Relaxed structures: Ti2AgCu3

Films of Ti2AgCu3 with (11-20) faces were cut to different thicknesses. Each has the bulk's composition, and bare surfaces. Indices refer to the conventional cell of the ordered crystal (P3m1). The in-plane lattice was held at the bulk's, and all atoms relaxed.

The (11-20) surface of Ti2AgCu3 (P3m1), 4.0 Å film, relaxed in r2SCAN:
18
Lattice="13.3484 0 0 0 4.7211 0 0 0 15.6942" pbc="T T F"
Ag 7.892 2.559 6.396
Ti 1.048 0.995 6.531
Ti 5.386 4.307 6.539
Cu 10.189 1.1 6.691
Cu 3.287 2.621 6.65
Cu 12.214 2.591 6.662
Ag 7.872 0.189 7.847
Cu 12.243 0.21 7.847
Cu 3.238 0.3 7.847
Ti 5.511 1.984 7.847
Ti 1.093 3.293 7.847
Cu 10.148 3.445 7.847
Cu 10.189 1.1 9.003
Cu 3.287 2.621 9.044
Cu 12.214 2.591 9.032
Ti 1.048 0.995 9.163
Ti 5.386 4.307 9.155
Ag 7.892 2.559 9.298

The (11-20) surface of Ti2AgCu3 (P3m1), 4.0 Å film, relaxed in PBEsol:
18
Lattice="13.2882 0 0 0 4.6715 0 0 0 15.6942" pbc="T T F"
Ag 7.862 2.543 6.413
Ti 1.046 0.961 6.541
Ti 5.38 4.282 6.546
Cu 10.123 1.077 6.691
Cu 3.277 2.599 6.652
Cu 12.154 2.558 6.665
Ag 7.826 0.197 7.847
Cu 12.18 0.209 7.847
Cu 3.234 0.298 7.847
Ti 5.499 1.977 7.847
Ti 1.083 3.25 7.847
Cu 10.089 3.401 7.847
Cu 10.123 1.077 9.004
Cu 3.277 2.599 9.042
Cu 12.154 2.558 9.029
Ti 5.38 4.282 9.149
Ti 1.046 0.961 9.153
Ag 7.862 2.543 9.282

The (11-20) surface of Ti2AgCu3 (P3m1), 5.4 Å film, relaxed in r2SCAN:
24
Lattice="13.3484 0 0 0 4.7211 0 0 0 17.0413" pbc="T T F"
Ag 7.753 2.541 6.337
Ti 5.461 0.725 6.387
Ti 1.041 0.791 6.401
Cu 10.166 1.081 6.825
Cu 12.279 2.366 6.862
Cu 3.263 1.95 7.223
Cu 3.285 4.36 7.325
Cu 12.206 0.018 7.662
Ag 7.923 0.165 7.703
Cu 10.147 3.35 7.791
Ti 5.501 3.083 8.011
Ti 1.064 3.176 8.037
Ti 5.501 0.722 9.03
Ti 1.064 0.815 9.004
Cu 10.147 0.99 9.25
Ag 7.923 2.525 9.338
Cu 12.206 2.378 9.379
Cu 3.285 1.999 9.716
Cu 3.263 4.311 9.818
Cu 12.279 0.006 10.179
Cu 10.166 3.442 10.217
Ti 1.041 3.151 10.641
Ag 7.753 0.18 10.704
Ti 5.461 3.085 10.654

The (11-20) surface of Ti2AgCu3 (P3m1), 5.4 Å film, relaxed in PBEsol:
24
Lattice="13.2882 0 0 0 4.6715 0 0 0 17.0413" pbc="T T F"
Ti 5.451 0.711 6.431
Ti 1.023 0.766 6.431
Ag 7.774 2.482 6.367
Cu 10.108 1.031 6.812
Cu 12.21 2.332 6.859
Cu 3.244 2.009 7.122
Cu 3.275 4.389 7.44
Cu 12.139 0.01 7.691
Ag 7.875 0.137 7.72
Cu 10.086 3.284 7.8
Ti 5.491 3.055 7.997
Ti 1.054 3.152 8.033
Ti 5.491 0.719 9.044
Ti 1.054 0.816 9.008
Cu 10.086 0.948 9.241
Ag 7.875 2.473 9.321
Cu 12.139 2.345 9.35
Cu 3.275 2.053 9.601
Cu 3.244 4.345 9.919
Cu 10.108 3.367 10.23
Cu 12.21 4.667 10.182
Ti 5.451 3.047 10.61
Ti 1.023 3.102 10.61
Ag 7.774 0.147 10.674

The (11-20) surface of Ti2AgCu3 (P3m1), 6.7 Å film, relaxed in r2SCAN:
30
Lattice="13.3484 0 0 0 4.7211 0 0 0 18.3884" pbc="T T F"
Cu 3.33 2.862 6.314
Ti 5.009 0.593 6.436
Ag 7.521 2.13 6.352
Ti 1.496 0.839 6.495
Cu 9.963 1.074 7.123
Cu 12.271 2.098 7.095
Cu 12.334 4.523 7.137
Ti 1.205 3.155 7.696
Ag 7.743 4.488 7.656
Ti 5.3 2.949 7.882
Cu 10.233 3.423 7.887
Cu 3.23 4.669 8.028
Ti 5.6 0.662 9.194
Ti 0.541 0.846 9.194
Cu 11.127 0.906 9.194
Cu 3.107 2.116 9.194
Ag 8.235 2.143 9.194
Cu 12.345 3.255 9.194
Cu 3.23 4.669 10.36
Ti 5.3 2.949 10.507
Cu 10.233 3.423 10.501
Ti 1.205 3.155 10.693
Ag 7.743 4.488 10.732
Cu 9.963 1.074 11.266
Cu 12.271 2.098 11.293
Cu 12.334 4.523 11.252
Ti 1.496 0.839 11.894
Ti 5.009 0.593 11.952
Ag 7.521 2.13 12.037
Cu 3.33 2.862 12.074

The (11-20) surface of Ti2AgCu3 (P3m1), 6.7 Å film, relaxed in PBEsol:
30
Lattice="13.2882 0 0 0 4.6715 0 0 0 18.3884" pbc="T T F"
Ag 7.515 2.129 6.368
Cu 3.328 2.761 6.41
Ti 5.063 0.531 6.471
Ti 1.437 0.814 6.515
Cu 9.911 1.064 7.113
Cu 12.2 2.091 7.087
Cu 12.252 4.483 7.143
Ti 1.172 3.133 7.708
Ag 7.709 4.461 7.685
Ti 5.328 2.918 7.896
Cu 10.161 3.389 7.897
Cu 3.216 4.647 8.019
Ti 5.557 0.658 9.194
Ti 0.553 0.843 9.194
Cu 11.061 0.919 9.194
Cu 3.105 2.135 9.194
Ag 8.188 2.121 9.194
Cu 12.274 3.226 9.194
Cu 3.216 4.647 10.37
Ti 5.328 2.918 10.493
Cu 10.161 3.389 10.491
Ti 1.172 3.133 10.681
Ag 7.709 4.461 10.703
Cu 12.252 4.483 11.245
Cu 9.911 1.064 11.275
Cu 12.2 2.091 11.301
Ti 5.063 0.531 11.918
Ti 1.437 0.814 11.873
Ag 7.515 2.129 12.021
Cu 3.328 2.761 11.978

The (11-20) surface of Ti2AgCu3 (P3m1), 8.1 Å film, relaxed in r2SCAN:
36
Lattice="13.3484 0 0 0 4.7211 0 0 0 19.7355" pbc="T T F"
Ag 6.541 2.916 5.948
Cu 3.618 2.893 6.011
Ti 5.172 0.568 6.309
Ti 1.266 0.704 6.462
Ag 8.033 0.542 6.846
Cu 10.614 0.824 7.339
Cu 12.728 2.061 7.551
Cu 3.312 0.744 7.719
Ti 1.77 3.124 7.767
Cu 12.645 4.352 7.891
Ti 4.86 3.011 8.114
Cu 10.414 3.16 8.071
Ag 7.77 2.918 8.442
Ti 6.063 0.624 8.9
Cu 9.303 0.403 9.275
Ti 1.022 0.834 9.278
Cu 11.601 1.454 9.586
Cu 3.403 4.276 9.837
Cu 3.403 1.915 9.898
Cu 11.601 3.815 10.15
Cu 9.303 2.763 10.46
Ti 1.022 3.194 10.458
Ti 6.063 2.984 10.835
Ag 7.77 0.557 11.293
Ti 4.86 0.65 11.622
Cu 10.414 0.8 11.664
Cu 12.645 1.992 11.845
Ti 1.77 0.764 11.969
Cu 3.312 3.104 12.017
Cu 12.728 4.421 12.184
Cu 10.614 3.185 12.396
Ag 8.033 2.903 12.889
Ti 1.266 3.064 13.273
Ti 5.172 2.929 13.427
Cu 3.618 0.533 13.724
Ag 6.541 0.555 13.787

The (11-20) surface of Ti2AgCu3 (P3m1), 8.1 Å film, relaxed in PBEsol:
36
Lattice="13.2882 0 0 0 4.6715 0 0 0 19.7355" pbc="T T F"
Cu 3.617 2.846 6.044
Ag 6.513 2.869 5.986
Ti 5.164 0.545 6.311
Ti 1.273 0.68 6.492
Ag 7.982 0.52 6.872
Cu 10.552 0.834 7.329
Cu 12.669 2.044 7.536
Cu 3.323 0.732 7.73
Ti 1.753 3.087 7.782
Cu 12.578 4.321 7.908
Ti 4.853 2.977 8.132
Cu 10.351 3.147 8.085
Ag 7.733 2.874 8.451
Ti 6.034 0.608 8.916
Cu 9.242 0.441 9.269
Ti 1.023 0.829 9.276
Cu 11.548 1.453 9.57
Cu 3.387 4.227 9.839
Cu 3.387 1.892 9.897
Cu 11.548 3.788 10.166
Cu 9.242 2.776 10.467
Ti 1.023 3.165 10.459
Ti 6.034 2.944 10.819
Ag 7.733 0.538 11.285
Ti 4.853 0.641 11.604
Cu 10.351 0.812 11.65
Cu 12.578 1.986 11.827
Ti 1.753 0.751 11.953
Cu 3.323 3.068 12.005
Cu 12.669 4.38 12.2
Cu 10.552 3.17 12.407
Ag 7.982 2.856 12.863
Ti 1.273 3.015 13.243
Ti 5.164 2.881 13.425
Cu 3.617 0.511 13.692
Ag 6.513 0.534 13.749
